Relaxed structures: La2FePdO6

One point defect at a time was put into La2FePdO6: La vacancy; Fe-on-La antisite. The perfect cell has 30 atoms. Its lattice was held, and the atoms relaxed.

La2FePdO6 (R-3), spin-polarized, not the ground state, relaxed in r2SCAN+rVV10:
{"group": "R-3", "cell": {"a": 5.664, "c": 13.294}, "sites": [["Fe", "3a", 0, 0, 0], ["La", "6c", 0, 0, 0.2495], ["O", "18f", 0.0114, 0.5836, 0.7496], ["Pd", "3b", 0, 0, 0.5]]}

A neutral La vacancy in La2FePdO6 (R-3), 30-atom cell, spin-polarized, not the ground state, relaxed in r2SCAN:
29
Lattice="2.8395 4.9182 0 -5.679 0 0 0 0 13.3573" pbc="T T T"
Fe 0 0 0.133
O -0.411 1.715 0.95
O 1.559 3.705 0.95
O -1.149 4.416 0.95
La -2.839 1.639 1.359
Pd 0 3.279 2.206
O -2.549 0.02 3.341
O -4.387 2.197 3.341
O -1.582 2.701 3.341
Fe -2.839 1.639 4.416
La 0 3.279 5.276
O -3.95 0.52 5.732
O -1.315 1.238 5.732
O -3.254 3.16 5.732
Pd 0 0 6.675
La -2.839 1.639 7.722
O 0.38 1.627 7.859
O -1.62 3.775 7.859
O 1.24 4.433 7.859
Fe 0 3.279 8.856
O -1.201 2.135 10.024
O 1.592 2.811 10.024
O -0.39 4.891 10.024
La 0 0 10.059
Pd -2.839 1.639 11.131
O -1.574 0.466 12.185
O -4.488 1.13 12.185
O -2.456 3.322 12.185
La 0 3.279 12.264

A neutral La vacancy in La2FePdO6 (R-3), 30-atom cell, spin-polarized, not the ground state, relaxed in PBEsol (doubtful):
29
Lattice="2.8227 4.889 0 -5.6453 0 0 0 0 13.0829" pbc="T T T"
Fe 0 0 0.097
O -0.394 1.649 0.946
O 1.592 3.724 0.946
O -1.198 4.406 0.946
La -2.823 1.63 1.354
Pd 0 3.259 2.216
O -2.433 0.126 3.341
O -4.32 2.044 3.341
O -1.715 2.719 3.341
Fe -2.823 1.63 4.355
La 0 3.259 5.248
O -3.838 0.527 5.577
O -1.36 1.301 5.577
O -3.27 3.06 5.577
Pd 0 0 6.458
La -2.823 1.63 7.582
O 0.368 1.669 7.642
O -1.561 3.735 7.642
O 1.193 4.373 7.642
Fe 0 3.259 8.666
La 0 0 9.845
O -1.165 2.135 9.795
O 1.556 2.813 9.795
O -0.391 4.831 9.795
Pd -2.823 1.63 10.906
O -1.526 0.421 11.934
O -4.518 1.111 11.934
O -2.424 3.357 11.934
La 0 3.259 12.021

A neutral La vacancy in La2FePdO6 (R-3), 30-atom cell, spin-polarized, not the ground state, relaxed in r2SCAN+rVV10:
29
Lattice="2.832 4.9052 0 -5.664 0 0 0 0 13.294" pbc="T T T"
Fe 0 0 0.139
O -0.408 1.711 0.948
O 1.554 3.697 0.948
O -1.146 4.402 0.948
La -2.832 1.635 1.339
Pd 0 3.27 2.2
O -2.528 0.02 3.326
O -4.383 2.179 3.326
O -1.585 2.706 3.326
Fe -2.832 1.635 4.391
La 0 3.27 5.264
O -3.94 0.522 5.703
O -1.314 1.232 5.703
O -3.242 3.151 5.703
Pd 0 0 6.637
La -2.832 1.635 7.691
O 0.374 1.625 7.816
O -1.612 3.769 7.816
O 1.238 4.417 7.816
Fe 0 3.27 8.81
La 0 0 10.01
O -1.2 2.133 9.975
O 1.585 2.799 9.975
O -0.385 4.878 9.975
Pd -2.832 1.635 11.079
O -1.568 0.469 12.132
O -4.474 1.123 12.132
O -2.455 3.313 12.132
La 0 3.27 12.204

A neutral Fe-on-La antisite in La2FePdO6 (R-3), 30-atom cell, spin-polarized, not the ground state, relaxed in r2SCAN:
30
Lattice="2.8395 4.9182 0 -5.679 0 0 0 0 13.3573" pbc="T T T"
O -0.457 1.553 1.073
O 1.723 3.746 1.073
O -1.266 4.537 1.073
La -2.839 1.639 1.264
Pd 0 3.279 2.318
Fe 0 0 2.839
O -1.913 0.176 3.321
O -4.57 1.569 3.321
O -2.035 3.173 3.321
Fe -2.839 1.639 4.49
La 0 3.279 5.525
O -3.868 0.455 5.714
O -1.3 1.341 5.714
O -3.351 3.122 5.714
Pd 0 0 6.663
La -2.839 1.639 7.749
O 0.409 1.667 7.832
O -1.6 3.73 7.832
O 1.191 4.439 7.832
Fe 0 3.279 8.896
La 0 0 10.009
O -1.175 2.116 10.037
O 1.595 2.843 10.037
O -0.42 4.878 10.037
Pd -2.839 1.639 11.124
O -1.6 0.42 12.197
O -4.516 1.175 12.197
O -2.403 3.323 12.197
La 0 3.279 12.288
Fe 0 0 13.351

A neutral Fe-on-La antisite in La2FePdO6 (R-3), 30-atom cell, spin-polarized, not the ground state, relaxed in PBEsol:
30
Lattice="2.8227 4.889 0 -5.6453 0 0 0 0 13.0829" pbc="T T T"
O -0.422 1.518 1.153
O 1.719 3.765 1.153
O -1.297 4.495 1.153
La -2.823 1.63 1.266
Pd 0 3.259 2.314
Fe 0 0 2.737
O -1.99 0.224 3.299
O -4.456 1.612 3.299
O -2.022 3.053 3.299
Fe -2.823 1.63 4.382
La 0 3.259 5.376
O -3.738 0.475 5.534
O -1.365 1.414 5.534
O -3.365 3 5.534
Pd 0 0 6.395
La -2.823 1.63 7.565
O 0.382 1.683 7.637
O -1.556 3.717 7.637
O 1.174 4.378 7.637
Fe 0 3.259 8.677
La 0 0 9.754
O -1.118 2.121 9.824
O 1.545 2.86 9.824
O -0.427 4.797 9.824
Pd -2.823 1.63 10.915
O -1.56 0.396 12.004
O -4.523 1.153 12.004
O -2.386 3.34 12.004
La 0 3.259 11.97
Fe 0 0 13.081

A neutral Fe-on-La antisite in La2FePdO6 (R-3), 30-atom cell, spin-polarized, not the ground state, relaxed in r2SCAN+rVV10:
30
Lattice="2.832 4.9052 0 -5.664 0 0 0 0 13.294" pbc="T T T"
O -0.451 1.552 1.072
O 1.713 3.738 1.072
O -1.262 4.52 1.072
La -2.832 1.635 1.244
Pd 0 3.27 2.312
Fe 0 0 2.83
O -1.912 0.172 3.309
O -4.559 1.57 3.309
O -2.024 3.163 3.309
Fe -2.832 1.635 4.463
La 0 3.27 5.491
O -3.862 0.458 5.684
O -1.298 1.332 5.684
O -3.337 3.115 5.684
Pd 0 0 6.625
La -2.832 1.635 7.717
O 0.404 1.66 7.793
O -1.596 3.725 7.793
O 1.192 4.425 7.793
Fe 0 3.27 8.852
La 0 0 9.957
O -1.173 2.115 9.989
O 1.587 2.832 9.989
O -0.414 4.864 9.989
Pd -2.832 1.635 11.071
O -1.594 0.424 12.145
O -4.5 1.168 12.145
O -2.402 3.313 12.145
La 0 3.27 12.234
Fe 0 0 13.289
